Relaxed structures: YTaO4

One point defect at a time was put into YTaO4: Y-on-Ta antisite; H interstitial; Li interstitial. The perfect cell has 24 atoms. Its lattice was held, and the atoms relaxed.

A neutral Y-on-Ta antisite in YTaO4 (P2/c), 24-atom cell, spin-polarized, relaxed in PBEsol (VASP):
24
Lattice="4.3541 0 5.3591 -5.1032 5.4221 -0.1258 -5.1032 -5.4221 -0.1258" pbc="T T T"
O -7.644 -2.548 -0.164
O -5.232 2.459 -0.093
O -5.155 -3.053 0.043
O -7.694 0.366 0.209
O -2.495 0.283 0.538
Ta -6.594 1.665 1.096
Y -4.015 -1.361 1.214
Y -4.015 4.129 1.214
Ta -1.435 1.665 1.332
O -5.534 0.283 1.89
O -0.335 0.366 2.219
O -2.875 -3.053 2.385
O -2.797 2.459 2.521
O -0.385 -2.548 2.592
O -5.535 -2.423 2.601
O -3.064 -0.165 2.818
O 2.082 -0.398 3.231
Y -4.432 1.32 3.778
Y -1.838 -1.56 3.894
Ta -1.838 3.779 3.894
Y 0.757 1.32 4.009
O -5.758 -0.398 4.556
O -0.611 -0.165 4.969
O 1.86 -2.423 5.186

A neutral H interstitial in YTaO4 (P2/c), 24-atom cell, spin-polarized, relaxed in PBEsol (VASP):
25
Lattice="4.3541 0 5.3591 -5.1032 5.4221 -0.1258 -5.1032 -5.4221 -0.1258" pbc="T T T"
O -7.607 -2.377 -0.184
O -5.232 -3.025 -0.088
O -5.174 2.489 -0.088
H -6.848 -0.095 -0.036
O -7.654 0.383 0.339
O -2.697 0.438 0.467
Y -4.081 -1.256 1.201
Ta -6.489 1.812 1.234
Y -4.053 4.165 1.24
Ta -1.517 1.662 1.282
O -5.445 0.455 1.993
O -0.327 0.446 2.098
O -2.903 -3.013 2.526
O -5.62 -2.348 2.517
O -2.866 2.383 2.539
O -0.447 -2.353 2.691
O -3.078 -0.43 3.09
O 2.037 -0.425 3.229
Y -4.416 1.302 3.832
Ta -1.937 -1.707 3.873
Ta -1.847 3.807 3.911
Y 0.644 1.27 3.966
O -5.789 -0.374 4.607
O -0.844 -0.378 4.745
O 1.877 -2.397 5.278

A neutral Li interstitial in YTaO4 (P2/c), 24-atom cell, spin-polarized, relaxed in PBEsol (VASP):
25
Lattice="4.3541 0 5.3591 -5.1032 5.4221 -0.1258 -5.1032 -5.4221 -0.1258" pbc="T T T"
O -5.218 -3.124 -0.128
O -7.512 -2.27 -0.085
O -7.74 0.432 0.387
O -2.626 0.418 0.412
Y -3.904 -1.281 1.243
Li -6.574 -0.844 1.159
Ta -6.573 1.735 1.155
Y -4.139 4.141 1.194
Ta -1.47 1.631 1.282
O -5.405 0.432 1.925
O -0.311 0.419 2.15
O -5.635 -2.269 2.396
O -2.865 -3.055 2.569
O -2.825 2.298 2.566
O -0.45 -2.398 2.658
O -2.999 -0.451 3.105
O 2.102 -0.479 3.131
Y -4.396 1.224 3.836
Ta -1.826 -1.695 3.898
Ta -1.863 3.727 3.9
Y 0.708 1.212 3.961
O -5.792 -0.451 4.566
O -0.686 -0.478 4.789
O -0.823 2.366 5.227
O 1.863 -2.399 5.264
